Relaxed structures: BaSrZr2O6

In BaSrZr2O6, every Zr atom was replaced by Ti or Hf. Each began in the structure of BaSrZr2O6, and the atoms and the lattice relaxed within its symmetry.

BaSrHf2O6 (I-42m), relaxed in PBEsol (GPAW) (doubtful):
{"group": "I-42m", "cell": {"a": 5.804, "c": 8.334}, "sites": [["Ba", "2b", 0, 0, 0.5], ["Hf", "4d", 0, 0.5, 0.25], ["O", "4c", 0, 0.5, 0], ["O", "8i", 0.2077, 0.2077, 0.7605], ["Sr", "2a", 0, 0, 0]]}

BaSrHf2O6 (I-42m), relaxed in r2SCAN (VASP):
{"group": "I-42m", "cell": {"a": 5.811, "c": 8.306}, "sites": [["Ba", "2b", 0, 0, 0.5], ["Hf", "4d", 0, 0.5, 0.25], ["O", "4c", 0, 0.5, 0], ["O", "8i", 0.2153, 0.2153, 0.7585], ["Sr", "2a", 0, 0, 0]]}
